Cubic Mg3WS6 from first principles

This crystal was derived from Ba3WO6 (Fm-3m) by replacing O by S, then replacing Ba by Mg.

How was it computed?
The geometry is from r2SCAN (VASP, 520 eV cutoff) under symmetry constraints. Values from PBEsol (VASP) and the machine-learned potential PET-MAD-S 1.6 follow a separate relaxation.

Computing times, on virtual CPUs of a shared server
Method | k-points | One run
r2SCAN (VASP) | 6×6×6 | not given
r2SCAN (GPAW) | 6×6×6 | 3.5 min on 8 CPUs
PBEsol (VASP) | 6×6×6 | not given
PET-MAD-S 1.6 | n/a | under 1 s on 1 CPU
One run is the wall time to compute the 10-atom cell from scratch, at fixed geometry with those k-points, plus any analysis of its bands, orbitals and charges, which differs between methods.

A machine-learned potential finds that this structure, once disturbed, distorts and gains at least 484 meV per atom. The density of states is a broadened average over interpolated bands, and can be 20% or more from the value at the Fermi level itself. The formation energy's elemental references include the S8 molecule.

Where are the atoms?
The crystal is cubic (Fm-3m). Its primitive cell in POSCAR format:
Mg3WS6
1.0
0 4.7544 4.7544
4.7544 0 4.7544
4.7544 4.7544 0
S Mg W
6 3 1
Direct
0.7541 0.2459 0.7541
0.2459 0.7541 0.7541
0.7541 0.2459 0.2459
0.2459 0.2459 0.7541
0.2459 0.7541 0.2459
0.7541 0.7541 0.2459
0.75 0.75 0.75
0.5 0.5 0.5
0.25 0.25 0.25
0 0 0

What does the calculation predict?
Formation energy (eV/atom): r2SCAN gives −0.415, PBEsol gives −0.345, PET-MAD-S 1.6 gives −0.510
Volume per atom (Å³): r2SCAN gives 21.49, PBEsol gives 21.04, PET-MAD-S 1.6 gives 21.41
Density of states at E_F (states/eV per atom): r2SCAN gives 0.45, PBEsol gives 0.53

It has no band gap in r2SCAN, and the states at the Fermi level are mainly S p and W d.

What is known of its stability?
At 0 K, PET-MAD-S 1.6 finds it unstable, with imaginary vibration at the zone centre (down to 215i cm⁻¹).